Relaxed structures from a DFT study of interstitial Co in HfO2 (Pca21)

They can include metastable forms and reference structures, such as a clean host or a free molecule. Learned potentials proposed many of the starting structures, and made any amorphous part.

A periodic cell (CoHf32O64, charge +2, atomic moments summing to 2.9 μB), relaxed in r2SCAN:
97
Lattice="10.4923 0 0 5.2462 -10.0601 0 5.2462 0 -10.1175" pbc="T T T"
O 14.539 -9.872 -8.851
O 17.167 -5.251 -8.859
O 11.914 -5.185 -8.879
O 9.263 -4.805 -8.896
O 14.533 -4.834 -8.875
O 11.873 -0.232 -8.874
O 6.683 -0.143 -8.867
O 19.842 -9.839 -8.827
O 16.389 -7.868 -8.362
O 11.266 -7.763 -8.403
O 5.962 -2.893 -8.35
O 13.819 -7.191 -8.325
O 11.187 -2.881 -8.317
O 8.555 -2.173 -8.317
O 13.822 -2.165 -8.333
O 8.629 -7.247 -8.245
Hf 13.011 -8.885 -7.581
Hf 17.937 -8.902 -7.58
Hf 15.554 -6.175 -7.597
Hf 10.355 -5.983 -7.642
Hf 7.688 -3.864 -7.605
Hf 12.961 -3.842 -7.596
Hf 5.083 -1.295 -7.573
Hf 10.289 -1.215 -7.593
Co 9.967 -8.598 -7.366
O 8.947 -9.92 -6.364
O 6.323 -0.086 -6.353
O 14.263 -9.91 -6.306
O 6.461 -5.211 -6.334
O 11.711 -5.196 -6.331
O 9.093 -4.859 -6.348
O 14.327 -4.843 -6.336
O 11.597 -0.167 -6.325
O 9.839 -7.292 -5.878
O 7.121 -7.88 -5.79
O 12.433 -7.885 -5.762
O 15.03 -7.215 -5.813
O 7.133 -2.825 -5.834
O 12.402 -2.842 -5.807
O 4.53 -2.2 -5.797
O 9.775 -2.2 -5.782
Hf 8.039 -6.217 -5.082
Hf 13.309 -6.212 -5.055
Hf 5.422 -3.875 -5.057
Hf 15.87 -8.879 -5.016
Hf 10.682 -3.848 -5.039
Hf 8.055 -1.216 -5.033
Hf 13.273 -1.201 -5.039
Hf 10.75 -8.873 -4.858
O 9.319 -9.917 -3.794
O 14.555 -9.903 -3.768
O 6.69 -5.244 -3.819
O 11.923 -5.232 -3.802
O 9.293 -4.866 -3.824
O 14.556 -4.862 -3.802
O 6.714 -0.188 -3.782
O 11.93 -0.192 -3.809
O 8.649 -7.257 -3.347
O 13.865 -7.231 -3.269
O 5.984 -2.87 -3.273
O 11.227 -2.875 -3.259
O 3.354 -2.203 -3.267
O 8.608 -2.207 -3.268
O 5.981 -7.902 -3.239
O 11.27 -7.879 -3.168
Hf 7.736 -8.9 -2.561
Hf 13.011 -8.895 -2.483
Hf 5.097 -6.214 -2.53
Hf 10.333 -6.185 -2.528
Hf 7.718 -3.881 -2.547
Hf 12.975 -3.88 -2.529
Hf 5.095 -1.213 -2.515
Hf 10.348 -1.21 -2.529
O 9.094 -9.883 -1.274
O 6.48 -5.221 -1.283
O 11.733 -5.249 -1.272
O 3.853 -4.867 -1.278
O 9.101 -4.856 -1.289
O 1.248 -0.218 -1.299
O 6.481 -0.204 -1.279
O 14.371 -9.892 -1.24
O 7.183 -7.891 -0.771
O 9.78 -7.214 -0.756
O 12.435 -7.923 -0.68
O 4.544 -7.223 -0.737
O 1.929 -2.873 -0.733
O 7.171 -2.851 -0.748
O 4.543 -2.176 -0.731
O 9.795 -2.191 -0.727
Hf 5.475 -8.912 -0.109
Hf 10.644 -8.91 -0.046
Hf 8.055 -6.214 -0.01
Hf 13.297 -6.225 -0.011
Hf 10.683 -3.882 -0.031
Hf 5.436 -3.844 -0.041
Hf 2.792 -1.179 -0.002
Hf 8.045 -1.196 -0.01

A periodic cell (CoHf32O64, charge +4, atomic moments summing to 0.9 μB), relaxed in r2SCAN:
97
Lattice="10.4923 0 0 5.2462 -10.0601 0 5.2462 0 -10.1175" pbc="T T T"
O 11.905 -5.206 -8.872
O 9.257 -4.873 -8.889
O 14.529 -4.823 -8.874
O 6.723 -0.181 -8.86
O 11.866 -0.233 -8.882
O 14.545 -9.868 -8.84
O 19.942 -9.804 -8.782
O 17.184 -5.278 -8.847
O 16.317 -7.811 -8.435
O 5.98 -2.929 -8.365
O 8.579 -2.234 -8.384
O 11.152 -7.824 -8.341
O 13.75 -7.173 -8.311
O 11.186 -2.881 -8.322
O 13.833 -2.143 -8.334
O 8.643 -7.373 -8.17
Hf 12.973 -8.883 -7.555
Hf 17.756 -8.87 -7.552
Hf 15.528 -6.144 -7.598
Hf 10.383 -5.988 -7.637
Hf 7.699 -3.88 -7.613
Hf 12.949 -3.827 -7.603
Hf 5.098 -1.342 -7.615
Hf 10.228 -1.235 -7.577
Co 9.849 -8.657 -7.366
O 11.157 -9.766 -6.548
O 8.727 -9.843 -6.439
O 14.013 -10.043 -6.29
O 6.439 -5.169 -6.325
O 11.717 -5.187 -6.324
O 9.088 -4.909 -6.339
O 14.327 -4.804 -6.326
O 11.388 -0.064 -6.315
O 9.873 -7.391 -6.026
O 14.993 -7.247 -5.867
O 7.095 -2.741 -5.91
O 17.553 -7.805 -5.78
O 12.398 -2.807 -5.832
O 9.771 -2.261 -5.779
O 4.546 -2.131 -5.816
O 12.418 -7.833 -5.717
Hf 8.001 -6.175 -5.065
Hf 5.412 -3.834 -5.067
Hf 13.341 -6.181 -5.046
Hf 10.712 -3.862 -5.023
Hf 13.283 -1.201 -5.03
Hf 15.841 -8.816 -4.912
Hf 8.118 -1.34 -4.899
Hf 10.727 -8.746 -4.716
O 6.742 -0.135 -3.889
O 9.352 -9.951 -3.818
O 6.7 -5.238 -3.808
O 11.949 -5.238 -3.788
O 9.297 -4.873 -3.813
O 14.589 -4.86 -3.791
O 11.982 -0.163 -3.808
O 14.613 -9.957 -3.716
O 8.815 -7.358 -3.508
O 13.963 -7.291 -3.324
O 11.274 -2.875 -3.272
O 6.076 -2.825 -3.338
O 3.4 -2.232 -3.315
O 6.071 -7.861 -3.21
O 8.68 -2.248 -3.168
O 11.362 -7.843 -3.069
Hf 7.786 -8.902 -2.559
Hf 13.071 -8.916 -2.472
Hf 5.111 -6.203 -2.506
Hf 10.354 -6.159 -2.5
Hf 7.728 -3.911 -2.51
Hf 13.007 -3.875 -2.522
Hf 5.121 -1.231 -2.537
Hf 10.42 -1.238 -2.472
O 9.134 -9.894 -1.291
O 11.768 -5.266 -1.26
O 6.493 -5.215 -1.27
O 3.862 -4.884 -1.271
O 9.133 -4.855 -1.281
O 1.299 -0.208 -1.298
O 6.52 -0.229 -1.328
O 14.403 -9.905 -1.194
O 9.765 -7.23 -0.794
O 1.929 -2.861 -0.765
O 4.556 -2.203 -0.785
O 12.466 -7.957 -0.657
O 7.199 -7.886 -0.75
O 4.548 -7.239 -0.734
O 7.175 -2.868 -0.735
O 9.822 -2.182 -0.671
Hf 5.501 -8.923 -0.117
Hf 10.646 -8.928 -0.08
Hf 8.07 -6.211 0
Hf 13.29 -6.236 -0.031
Hf 10.707 -3.889 -0.029
Hf 5.421 -3.849 -0.021
Hf 2.82 -1.179 -0.009
Hf 8.025 -1.218 -0.018

A periodic cell (CoHf32O64, charge +5, atomic moments summing to 1.8 μB), relaxed in r2SCAN:
97
Lattice="10.4923 0 0 5.2462 -10.0601 0 5.2462 0 -10.1175" pbc="T T T"
Hf 16.324 -8.883 -10.107
Hf 18.576 -6.14 -10.115
Hf 13.381 -1.242 -10.099
Co 13.746 -8.619 -9.837
O 12.422 -9.728 -9.052
O 14.524 -4.897 -8.857
O 20.051 -9.978 -8.786
O 14.838 -9.678 -8.833
O 11.869 -5.171 -8.832
O 17.183 -5.147 -8.841
O 9.265 -4.764 -8.842
O 12.152 -0.101 -8.837
O 13.569 -7.327 -8.517
O 8.69 -7.254 -8.368
O 6.041 -2.698 -8.446
O 16.604 -7.781 -8.332
O 11.218 -2.808 -8.336
O 13.852 -2.242 -8.297
O 8.584 -2.074 -8.339
O 11.13 -7.81 -8.249
Hf 15.628 -6.173 -7.593
Hf 7.7 -3.792 -7.59
Hf 18.261 -8.845 -7.454
Hf 10.254 -6.069 -7.536
Hf 12.918 -3.849 -7.535
Hf 10.351 -1.198 -7.54
Hf 5.012 -1.308 -7.418
Hf 12.984 -8.79 -7.186
O 6.397 -0.11 -6.417
O 14.296 -9.982 -6.272
O 6.427 -5.23 -6.333
O 11.679 -5.218 -6.297
O 14.334 -4.879 -6.331
O 9.023 -4.834 -6.309
O 11.654 -0.157 -6.319
O 9.013 -9.933 -6.218
O 14.792 -7.397 -6.074
O 7.055 -2.817 -5.854
O 17.555 -7.855 -5.75
O 9.691 -7.245 -5.83
O 12.361 -2.865 -5.785
O 9.738 -2.24 -5.839
O 4.462 -2.231 -5.697
O 12.271 -7.844 -5.594
Hf 15.855 -8.892 -5.056
Hf 10.553 -8.89 -4.986
Hf 8.017 -6.209 -5.025
Hf 13.271 -6.161 -5.024
Hf 5.399 -3.905 -5.035
Hf 10.625 -3.858 -5.025
Hf 8.012 -1.249 -5.023
Hf 13.217 -1.232 -4.978
O 6.612 -0.215 -3.851
O 14.5 -9.894 -3.784
O 11.858 -5.268 -3.776
O 6.633 -5.213 -3.795
O 9.266 -4.874 -3.793
O 14.491 -4.853 -3.801
O 11.845 -0.196 -3.808
O 9.231 -9.896 -3.694
O 5.953 -7.879 -3.265
O 13.873 -7.231 -3.326
O 5.962 -2.858 -3.26
O 11.212 -2.856 -3.282
O 8.585 -2.208 -3.289
O 11.162 -7.949 -3.16
O 8.589 -7.228 -3.245
O 3.32 -2.182 -3.186
Hf 7.655 -8.912 -2.616
Hf 12.981 -8.917 -2.605
Hf 10.339 -6.221 -2.558
Hf 5.064 -6.207 -2.523
Hf 7.704 -3.856 -2.545
Hf 12.923 -3.887 -2.549
Hf 5.109 -1.215 -2.534
Hf 10.318 -1.184 -2.527
O 6.461 -5.196 -1.274
O 9.12 -4.864 -1.293
O 3.845 -4.82 -1.27
O 1.176 -0.188 -1.264
O 6.531 -0.239 -1.294
O 14.33 -9.864 -1.235
O 11.688 -5.28 -1.243
O 8.965 -9.766 -1.129
O 12.534 -7.818 -0.818
O 12.389 -2.921 -0.775
O 9.793 -2.222 -0.774
O 7.202 -7.828 -0.735
O 4.608 -7.172 -0.721
O 7.182 -2.881 -0.718
O 4.532 -2.112 -0.716
O 9.695 -7.348 -0.495
Hf 5.365 -8.901 -0.019
Hf 7.965 -5.963 -0.032
Hf 10.674 -3.876 -0.012
Hf 5.415 -3.808 -0.005
Hf 2.753 -1.324 -0.027

A periodic cell (CoHf32O64, charge +2, atomic moments summing to 1 μB), relaxed in r2SCAN:
97
Lattice="10.4923 0 0 5.2462 -10.0601 0 5.2462 0 -10.1175" pbc="T T T"
Hf 10.648 -8.873 -10.087
Hf 15.936 -8.83 -10.055
Hf 13.287 -6.2 -10.103
Hf 18.559 -6.214 -10.084
Hf 10.694 -3.863 -10.096
Hf 13.236 -1.194 -10.046
Hf 8.136 -1.213 -9.917
O 17.169 -5.198 -8.865
O 14.563 -4.825 -8.864
O 6.707 -0.149 -8.853
O 14.595 -9.885 -8.836
O 19.813 -9.881 -8.85
O 11.942 -5.207 -8.84
O 9.309 -4.839 -8.843
O 11.946 -0.153 -8.794
O 6.048 -2.796 -8.421
O 11.228 -7.863 -8.323
O 16.49 -7.852 -8.304
O 8.611 -7.196 -8.309
O 13.87 -7.205 -8.33
O 11.256 -2.827 -8.319
O 13.865 -2.173 -8.28
O 8.662 -2.195 -8.215
Hf 12.969 -8.856 -7.572
Hf 18.233 -8.853 -7.556
Hf 10.359 -6.192 -7.571
Hf 15.59 -6.178 -7.588
Hf 7.717 -3.88 -7.567
Hf 12.965 -3.849 -7.567
Hf 5.122 -1.168 -7.605
Hf 10.394 -1.167 -7.521
O 9.124 -9.855 -6.339
O 14.352 -9.857 -6.328
O 6.481 -5.212 -6.335
O 11.723 -5.199 -6.318
O 9.113 -4.819 -6.317
O 14.35 -4.849 -6.328
O 6.479 -0.182 -6.324
O 11.744 -0.17 -6.263
O 7.177 -7.873 -5.765
O 12.418 -7.882 -5.791
O 9.798 -7.201 -5.788
O 15.045 -7.212 -5.795
O 7.155 -2.849 -5.807
O 12.415 -2.84 -5.779
O 4.565 -2.182 -5.81
O 9.809 -2.143 -5.731
Hf 15.909 -8.856 -5.05
Hf 8.067 -6.181 -5.074
Hf 13.299 -6.215 -5.077
Hf 5.434 -3.857 -5.053
Hf 8.022 -1.154 -5.092
Hf 13.354 -1.157 -5.135
Hf 10.673 -8.888 -5.047
Hf 10.673 -3.834 -5.05
O 9.339 -9.916 -3.795
O 14.514 -9.846 -3.799
O 6.662 -5.234 -3.802
O 11.892 -5.247 -3.814
O 14.535 -4.872 -3.805
O 9.296 -4.821 -3.788
O 6.683 -0.187 -3.773
O 12.043 -0.236 -3.728
O 5.963 -7.902 -3.262
O 11.191 -7.876 -3.258
O 8.599 -7.171 -3.284
O 13.823 -7.197 -3.258
O 3.343 -2.273 -3.298
O 8.492 -2.211 -3.301
O 5.919 -2.877 -3.248
O 11.211 -2.822 -3.189
Hf 12.981 -4.038 -2.562
Hf 7.727 -8.768 -2.503
Hf 12.91 -8.85 -2.516
Hf 5.085 -6.224 -2.527
Hf 10.323 -6.192 -2.535
Hf 7.673 -3.897 -2.522
Hf 5.124 -1.177 -2.491
Hf 10.045 -1.192 -2.496
Co 2.023 -1.414 -2.295
O 8.906 -10.01 -1.296
O 6.455 -5.235 -1.26
O 11.71 -5.188 -1.265
O 3.841 -4.871 -1.257
O 9.075 -4.865 -1.263
O 1.03 -0.169 -1.311
O 14.185 -9.914 -1.242
O 6.363 -0.14 -1.222
O 1.986 -2.741 -0.87
O 9.749 -7.254 -0.775
O 7.153 -7.88 -0.725
O 12.393 -7.849 -0.714
O 4.53 -7.235 -0.745
O 7.157 -2.851 -0.746
O 4.578 -2.189 -0.677
O 9.727 -2.205 -0.713
Hf 10.652 -3.856 -0.005

A periodic cell (CoHf64O128, charge +3), relaxed in r2SCAN:
193
Lattice="0 10.0601 10.1175 0 10.0601 -10.1175 -10.4923 10.0601 0" pbc="T T T"
O -1.041 10.281 -8.794
O -3.811 14.873 -8.831
O -6.455 15.293 -8.845
O -7.145 17.936 -8.318
O -1.838 12.74 -8.175
Hf -0.187 8.73 -7.56
Hf -5.468 13.964 -7.566
Hf -8.033 16.265 -7.6
Hf -3.149 11.242 -7.519
Co -0.619 11.461 -7.366
O -9.777 20.391 -6.532
O -1.714 10.236 -6.419
O -4.054 14.912 -6.311
O -6.686 15.305 -6.301
O -6.82 20.21 -6.281
O -0.648 12.791 -5.967
O -8.658 17.428 -5.887
O -0.738 7.909 -5.775
O -3.435 12.289 -5.76
O -5.993 12.931 -5.787
O -3.326 17.263 -5.774
O -5.931 17.91 -5.75
O -8.536 22.325 -5.693
Hf -2.486 13.929 -5.06
Hf -2.502 8.88 -5.024
Hf -5.172 11.273 -4.979
Hf -7.713 13.913 -5.047
Hf -5.062 16.241 -5.03
Hf -10.335 16.267 -5.046
Hf -7.596 18.833 -4.913
Hf -10.282 21.438 -4.764
O -9.011 19.992 -3.881
O -1.193 5.229 -3.786
O -3.825 9.899 -3.779
O -6.467 10.234 -3.753
O -1.177 10.198 -3.814
O -9.08 14.914 -3.788
O -3.805 14.87 -3.786
O -6.447 15.267 -3.772
O -1.216 15.261 -3.798
O -3.793 19.932 -3.764
O -9.067 24.963 -3.775
O -6.381 20.27 -3.741
O -1.774 12.807 -3.416
O -1.905 7.872 -3.267
O -7.137 12.891 -3.268
O -9.725 17.305 -3.293
O -7.105 22.964 -3.252
O -4.516 12.253 -3.214
O -4.51 17.244 -3.244
O -7.1 17.903 -3.186
O -1.897 17.934 -3.246
O -9.688 22.346 -3.091
Hf -0.171 3.851 -2.521
Hf -2.789 6.206 -2.521
Hf -5.416 8.872 -2.498
Hf -0.166 8.862 -2.517
Hf -8.027 11.223 -2.526
Hf -2.791 11.235 -2.515
Hf -5.416 13.917 -2.492
Hf -0.168 13.976 -2.48
Hf -8.041 16.224 -2.493
Hf -2.785 16.264 -2.521
Hf -5.343 18.922 -2.476
Hf -7.95 21.297 -2.484
O -1.413 5.21 -1.266
O -4.022 9.874 -1.255
O -1.401 10.248 -1.28
O -9.282 14.906 -1.255
O -4.031 14.92 -1.258
O -1.408 15.274 -1.265
O -9.255 19.924 -1.307
O -9.263 24.956 -1.251
O -6.649 10.257 -1.231
O -6.657 15.276 -1.247
O -4.002 19.933 -1.245
O -6.622 20.292 -1.241
O -0.716 2.85 -0.71
O -3.326 7.203 -0.719
O -5.935 7.882 -0.714
O -0.711 7.883 -0.747
O -8.567 12.244 -0.722
O -3.321 12.248 -0.74
O -5.952 12.921 -0.701
O -0.713 12.916 -0.732
O -8.586 17.266 -0.72
O -3.328 17.288 -0.729
O -5.94 17.948 -0.683
O -0.709 17.946 -0.711
O -8.535 22.258 -0.665
O -3.33 22.287 -0.694
O -5.96 22.962 -0.739
O -8.566 27.326 -0.713
Hf -10.266 11.217 -0.09
Hf -2.463 3.862 -0.034
Hf -5.061 6.207 0.01
Hf -7.681 8.889 0.026
Hf -2.457 8.9 0.008
Hf -5.067 11.229 0.018
Hf -7.681 13.918 0.013
Hf -2.45 13.911 0.031
Hf -10.318 16.29 -0.004
Hf -5.077 16.261 0.025
Hf -7.704 18.95 0.008
Hf -2.455 18.921 0.006
Hf -10.315 21.289 -0.005
Hf -5.104 21.282 -0.022
Hf -7.693 23.964 0.024
Hf -10.309 26.313 -0.007
O -1.243 5.2 1.244
O -8.992 9.927 1.267
O -3.826 9.868 1.282
O -6.415 10.265 1.314
O -1.215 10.251 1.259
O -9.075 14.923 1.27
O -3.833 14.908 1.271
O -6.457 15.276 1.275
O -1.204 15.283 1.268
O -9.097 19.918 1.254
O -3.87 19.908 1.271
O -6.475 20.318 1.282
O -9.078 24.962 1.27
O -4.543 7.196 1.82
O -1.92 7.875 1.796
O -9.807 12.336 1.78
O -4.534 12.254 1.798
O -7.194 12.924 1.818
O -1.923 12.927 1.825
O -9.812 17.242 1.822
O -4.548 17.263 1.817
O -7.197 17.946 1.806
O -1.916 17.95 1.791
O -9.81 22.295 1.801
O -4.641 22.355 1.75
O -7.197 23.007 1.838
O -9.764 27.306 1.759
Hf -0.125 4.061 2.512
Hf -2.82 6.229 2.54
Hf -0.188 8.891 2.534
Hf -2.808 11.243 2.549
Hf -5.414 13.917 2.542
Hf -0.17 13.919 2.543
Hf -2.814 16.252 2.538
Hf -5.485 18.914 2.547
Hf -8.071 21.301 2.535
Hf -5.429 8.879 2.552
Hf -8.005 11.254 2.584
Hf -8.031 16.28 2.556
O -1.415 5.18 3.793
O -4.103 9.9 3.819
O -1.452 10.237 3.804
O -9.29 14.934 3.819
O -4.04 14.914 3.799
O -6.66 15.273 3.804
O -1.421 15.304 3.805
O -9.336 19.952 3.794
O -4.234 19.983 3.838
O -6.75 20.308 3.826
O -9.289 25.021 3.806
O -0.719 7.879 4.344
O -5.948 12.887 4.315
O -0.712 12.933 4.347
O -8.592 17.275 4.341
O -3.357 17.298 4.313
O -5.995 17.924 4.331
O -8.611 22.319 4.337
O -3.328 12.242 4.358
Hf -2.457 8.886 5.079
Hf -5.059 11.258 5.115
Hf -7.665 13.933 5.092
Hf -2.447 13.922 5.071
Hf -10.313 16.303 5.103
Hf -5.079 16.272 5.069
Hf -7.726 18.947 5.077
Hf -10.336 21.304 5.074
O -1.2 10.248 6.348
O -3.822 14.913 6.333
O -6.434 15.282 6.341
O -9.083 19.938 6.325
O -4.503 12.237 6.889
O -1.904 12.924 6.878
O -9.774 17.26 6.884
O -4.52 17.282 6.857
O -7.157 17.942 6.879
O -9.775 22.29 6.894
Hf -0.168 8.877 7.594
Hf -2.766 11.241 7.61
Hf -5.399 13.925 7.606
Hf -8.012 16.269 7.616
O -9.259 19.914 8.836
O -1.389 10.248 8.897
O -4.008 14.887 8.872
O -6.635 15.275 8.866

A periodic cell (CoHf64O128, charge +1, atomic moments summing to 2 μB), relaxed in r2SCAN:
193
Lattice="0 10.0601 10.1175 0 10.0601 -10.1175 -10.4923 10.0601 0" pbc="T T T"
O -3.828 14.91 -8.851
O -6.446 15.284 -8.854
O -1.185 10.242 -8.846
O -1.919 12.921 -8.31
O -7.143 17.931 -8.302
Hf -0.18 8.877 -7.569
Hf -2.795 11.244 -7.574
Hf -5.414 13.921 -7.582
Hf -8.036 16.256 -7.577
O -1.427 10.248 -6.313
O -4.035 14.91 -6.321
O -6.661 15.281 -6.32
O -9.313 19.954 -6.305
O -0.709 7.886 -5.783
O -3.332 12.237 -5.771
O -5.949 12.922 -5.777
O -0.717 12.923 -5.779
O -8.578 17.275 -5.783
O -3.331 17.273 -5.78
O -5.95 17.943 -5.771
O -8.609 22.32 -5.724
Hf -2.459 8.881 -5.054
Hf -5.075 11.239 -5.053
Hf -7.692 13.915 -5.05
Hf -2.453 13.923 -5.052
Hf -10.319 16.264 -5.053
Hf -5.071 16.26 -5.048
Hf -7.694 18.941 -5.035
Hf -10.353 21.312 -5.021
O -1.192 5.217 -3.788
O -3.835 9.874 -3.799
O -6.46 10.25 -3.798
O -1.216 10.247 -3.789
O -9.069 14.91 -3.788
O -3.836 14.897 -3.788
O -6.449 15.274 -3.792
O -1.213 15.282 -3.791
O -9.078 19.942 -3.791
O -3.827 19.939 -3.787
O -6.447 20.314 -3.791
O -9.076 24.966 -3.795
O -7.15 12.91 -3.253
O -1.904 12.912 -3.26
O -9.774 17.283 -3.261
O -7.158 22.986 -3.254
O -1.906 7.89 -3.248
O -4.533 12.23 -3.234
O -4.536 17.267 -3.245
O -1.916 17.95 -3.24
O -7.154 17.958 -3.248
O -9.796 22.29 -3.221
Hf -8.076 11.225 -2.592
Hf -2.771 11.226 -2.55
Hf -0.165 3.855 -2.52
Hf -2.786 6.212 -2.523
Hf -5.42 8.881 -2.529
Hf -0.158 8.902 -2.525
Hf -5.417 13.909 -2.527
Hf -0.168 13.922 -2.519
Hf -8.046 16.292 -2.538
Hf -2.799 16.266 -2.529
Hf -5.406 18.959 -2.52
Hf -8.032 21.303 -2.523
O -1.413 5.226 -1.264
O -3.996 9.848 -1.27
O -6.706 10.232 -1.273
O -1.394 10.264 -1.264
O -4.041 14.899 -1.259
O -9.295 14.962 -1.264
O -6.648 15.305 -1.281
O -1.41 15.294 -1.263
O -9.27 19.939 -1.264
O -4.032 19.938 -1.261
O -6.651 20.318 -1.266
O -9.28 24.969 -1.267
O -8.673 12.389 -0.853
O -3.272 12.261 -0.751
O -0.722 2.862 -0.723
O -3.312 7.2 -0.712
O -5.943 7.876 -0.732
O -0.688 7.901 -0.728
O -5.967 12.894 -0.67
O -0.686 12.943 -0.706
O -8.561 17.273 -0.712
O -3.318 17.266 -0.718
O -5.938 17.96 -0.713
O -0.698 17.959 -0.71
O -8.56 22.3 -0.717
O -3.331 22.304 -0.722
O -5.947 22.986 -0.718
O -8.581 27.321 -0.74
Hf -2.455 3.865 0.002
Hf -5.059 6.197 0.005
Hf -7.684 8.803 0.025
Hf -2.413 8.876 0.003
Hf -10.356 11.247 0.014
Hf -4.864 11.225 0.038
Hf -2.427 13.948 0.011
Hf -7.733 14.081 -0.012
Hf -10.334 16.293 0.014
Hf -5.053 16.288 0.004
Hf -7.686 18.959 0.005
Hf -2.448 18.951 0.01
Hf -10.306 21.306 0.006
Hf -5.066 21.304 0.005
Hf -7.69 23.985 0.004
Hf -10.32 26.326 -0.001
Co -7.292 11.571 0.216
O -1.207 5.223 1.266
O -9.003 9.93 1.263
O -3.737 9.89 1.287
O -6.337 10.193 1.251
O -1.166 10.251 1.275
O -9.085 14.937 1.274
O -3.826 14.914 1.268
O -6.458 15.296 1.257
O -1.199 15.293 1.267
O -9.055 19.947 1.262
O -3.816 19.944 1.268
O -6.44 20.317 1.264
O -9.074 24.977 1.264
O -4.521 7.219 1.801
O -1.89 7.878 1.802
O -9.804 12.251 1.821
O -4.491 12.254 1.819
O -7.185 12.91 1.806
O -1.9 12.927 1.803
O -9.775 17.282 1.813
O -4.529 17.273 1.808
O -1.912 17.95 1.818
O -7.157 17.96 1.819
O -9.771 22.305 1.814
O -4.537 22.3 1.816
O -7.157 22.988 1.811
O -9.762 27.357 1.788
Hf -0.184 3.869 2.544
Hf -2.789 6.21 2.535
Hf -0.155 8.894 2.539
Hf -5.409 13.928 2.529
Hf -0.164 13.92 2.534
Hf -2.79 16.268 2.541
Hf -5.41 18.958 2.531
Hf -8.029 21.303 2.533
Hf -5.388 8.871 2.565
Hf -2.744 11.255 2.572
Hf -8.041 16.297 2.555
Hf -8.09 11.255 2.672
O -1.418 5.225 3.798
O -4.035 9.888 3.803
O -6.669 10.236 3.806
O -1.405 10.242 3.808
O -9.283 14.911 3.797
O -4.041 14.9 3.792
O -6.651 15.281 3.785
O -1.411 15.282 3.798
O -9.272 19.935 3.789
O -4.04 19.939 3.796
O -6.651 20.313 3.792
O -9.282 24.969 3.797
O -0.703 7.889 4.347
O -5.97 12.902 4.308
O -0.715 12.91 4.32
O -8.573 17.265 4.349
O -3.329 17.263 4.339
O -5.949 17.946 4.334
O -8.57 22.294 4.343
O -3.323 12.24 4.361
Hf -10.325 21.294 5.045
Hf -2.446 8.882 5.078
Hf -5.07 11.242 5.073
Hf -7.687 13.945 5.072
Hf -2.444 13.926 5.071
Hf -10.327 16.268 5.071
Hf -5.065 16.27 5.064
Hf -7.683 18.948 5.053
O -1.204 10.252 6.332
O -3.825 14.915 6.324
O -6.451 15.281 6.316
O -9.085 19.921 6.309
O -9.792 22.303 6.82
O -4.536 12.242 6.868
O -1.908 12.928 6.873
O -9.787 17.266 6.875
O -4.535 17.276 6.869
O -7.156 17.945 6.861
Hf -0.172 8.889 7.602
Hf -2.791 11.245 7.596
Hf -5.414 13.92 7.598
Hf -8.04 16.261 7.581
O -6.658 15.284 8.847
O -1.423 10.258 8.866
O -4.034 14.908 8.852
O -9.306 19.984 8.851
